Trigonal HfTi3Zr4O4 from first principles

HfTi3Zr4O4 was derived from HfZrO (P3m1) by replacing 75% of the Hf by Ti in an ordered pattern.

The geometry is from r2SCAN (500 eV cutoff) under symmetry constraints. Values from PBEsol and the machine-learned potential MACE-MPA-0 follow a separate relaxation.

Computing times, on virtual CPUs of a shared AMD EPYC server
Method | k-points | One run
r2SCAN | 6×5×5 | 74 s on 1 CPU
PBEsol | 6×5×5 | 42 s on 1 CPU
r2SCAN (second run) | 6×5×5 | 55 s on 1 CPU
MACE-MPA-0 | n/a | under 1 s on 1 CPU
PBEsol+DMFT (w2dynamics) | 6×6×6 | not given
One run is the wall time to compute the 12-atom cell from scratch, at fixed geometry with those k-points, plus any analysis of its bands, orbitals and charges, which differs between methods. DMFT's k-points and times are for primitive cells, which can have fewer atoms, and one run covers its bands and all the iterations of its loop.

The density of states is a broadened average over interpolated bands, and can be 20% or more from the value at the Fermi level itself.

data_HfTi3Zr4O4
_symmetry_space_group_name_H-M 'P3m1'
_symmetry_Int_Tables_number 156
_cell_length_a 6.294
_cell_length_b 6.294
_cell_length_c 5.085
_cell_angle_alpha 90
_cell_angle_beta 90
_cell_angle_gamma 120
loop_
_atom_site_label
_atom_site_fract_x
_atom_site_fract_y
_atom_site_fract_z
O1 0.5045 0.009 0.2469
O2 0 0 0.2421
Zr1 0.6667 0.3333 0.5345
Zr2 0.1652 0.3305 0.525
Ti1 0.3305 0.1652 0.0019
Hf1 0.3333 0.6667 0.0003

Property | Method and value
Formation energy (eV/atom) | r2SCAN gives −1.879, PBEsol gives −1.810, MACE-MPA-0 gives −1.788
Volume per atom (Å³) | r2SCAN gives 14.54, PBEsol gives 14.24, MACE-MPA-0 gives 14.64
Bulk modulus (GPa) | r2SCAN gives 178, PBEsol gives 179, MACE-MPA-0 gives 185
Density of states within 0.4 eV of E_F (states/eV per atom) | r2SCAN gives 0.35, PBEsol gives 0.44
Shear modulus (GPa) | r2SCAN gives 104, PBEsol gives 93, MACE-MPA-0 gives 76
Debye temperature from elasticity (K) | r2SCAN gives 516, PBEsol gives 488, MACE-MPA-0 gives 447

It has no band gap in r2SCAN, and the states at the Fermi level are mainly Ti d and Zr d. Dynamical mean-field theory (PBEsol+DMFT in w2dynamics; U = 4.6 eV and J = 0.57 eV on Ti d; a static U of 8 eV on O p) describes the paramagnet at 600 K. Such results depend on U and J, and some true Mott insulators stay metals. The paramagnet is a Fermi liquid. It has a mass enhancement of 1.1 and no large unscreened d moment.

At 0 K, PBEsol finds no imaginary vibration at the zone centre. Its r2SCAN energy of mixing from HfZrO and TiZrO in the P3m1 structure is +5 meV/atom.